Computed properties of Cu3CoSi4 (R3)

This crystal was modelled from Mn3FeSi4 (R3; itself made from MnSi by substitution) by replacing Mn by Cu, then replacing Fe by Co.

We optimised the atoms and lattice with plane-wave PBE in Quantum ESPRESSO, keeping the symmetry. For comparison we relaxed it with the machine-learned potential PET-OMat-S.

Computing times, on virtual CPUs of a shared server
Method | k-points | One run
PBE (Quantum ESPRESSO) | 8×8×8 | 85 s on 8 CPUs
r2SCAN (GPAW) | 8×8×8 | not given
PET-OMat-S | n/a | under 1 s on 1 CPU
One run is the wall time to compute the 8-atom cell from scratch, at fixed geometry with those k-points, plus any analysis of its bands, orbitals and charges, which differs between methods.

A machine-learned potential finds that this structure, once disturbed, distorts and gains at least 75 meV per atom. The density of states is a broadened average over interpolated bands, and can be 20% or more from the value at the Fermi level itself. The properties listed below are for a state with no moment on Co.

data_Cu3CoSi4
_symmetry_space_group_name_H-M 'R3'
_symmetry_Int_Tables_number 146
_cell_length_a 6.835
_cell_length_b 6.835
_cell_length_c 7.503
_cell_angle_alpha 90
_cell_angle_beta 90
_cell_angle_gamma 120
loop_
_atom_site_label
_atom_site_fract_x
_atom_site_fract_y
_atom_site_fract_z
Si1 0.4184 0.0584 0.2191
Si2 0 0 0.3282
Cu1 0.2611 0.3044 0.1208
Co1 0 0 0.6521

At 0 K, PET-OMat-S finds almost no stiffness against one strain. In PBE it is unstable against its elements.

Property | Method and value
Formation energy (eV/atom) | PBE gives 0.082, PET-OMat-S gives 0.069
Volume per atom (Å³) | PBE gives 12.65, PET-OMat-S gives 12.66
Density of states at E_F (states/eV per atom) | PBE gives 0.48

It has no band gap in PBE. BLYP in the program VASP has no result, as it relaxes the crystal to another structure.